Relaxed structures: LiAg2Al

The Li and Al atoms of LiAg2Al were arranged in different patterns on the sites that they share. All patterns used one cell of 16 atoms with 8 of these sites, and the atoms and the lattice relaxed.

LiAg2Al (Fm-3m), relaxed in PBE (Quantum ESPRESSO):
{"group": "Fm-3m", "cell": {"a": 6.332}, "sites": [["Ag", "8c", 0.25, 0.25, 0.25], ["Al", "4b", 0, 0, 0.5], ["Li", "4a", 0, 0, 0]]}

LiAg2Al (P4/mmm), P4/mmm order with 67% unlike pairs, relaxed in r2SCAN (VASP):
{"group": "P4/mmm", "cell": {"a": 4.513, "c": 3.035}, "sites": [["Ag", "2e", 0, 0.5, 0.5], ["Al", "1c", 0.5, 0.5, 0], ["Li", "1a", 0, 0, 0]]}

LiAg2Al (P4/mmm), P4/mmm order with 67% unlike pairs, relaxed in PBE (Quantum ESPRESSO):
{"group": "P4/mmm", "cell": {"a": 4.55, "c": 3.069}, "sites": [["Ag", "2e", 0, 0.5, 0.5], ["Al", "1c", 0.5, 0.5, 0], ["Li", "1a", 0, 0, 0]]}

LiAg2Al (Pm-3m), relaxed in PBE (Quantum ESPRESSO):
{"group": "Pm-3m", "cell": {"a": 6.343}, "sites": [["Ag", "8g", 0.248, 0.248, 0.248], ["Al", "1b", 0.5, 0.5, 0.5], ["Al", "3c", 0, 0.5, 0.5], ["Li", "1a", 0, 0, 0], ["Li", "3d", 0, 0, 0.5]]}

LiAg2Al (P4/mmm), P4/mmm order with 33% unlike pairs, relaxed in r2SCAN (VASP):
{"group": "P4/mmm", "cell": {"a": 3.146, "c": 6.262}, "sites": [["Ag", "2h", 0.5, 0.5, 0.2476], ["Al", "1b", 0, 0, 0.5], ["Li", "1a", 0, 0, 0]]}

LiAg2Al (P4/mmm), P4/mmm order with 33% unlike pairs, relaxed in PBE (Quantum ESPRESSO):
{"group": "P4/mmm", "cell": {"a": 3.18, "c": 6.32}, "sites": [["Ag", "2h", 0.5, 0.5, 0.2477], ["Al", "1b", 0, 0, 0.5], ["Li", "1a", 0, 0, 0]]}
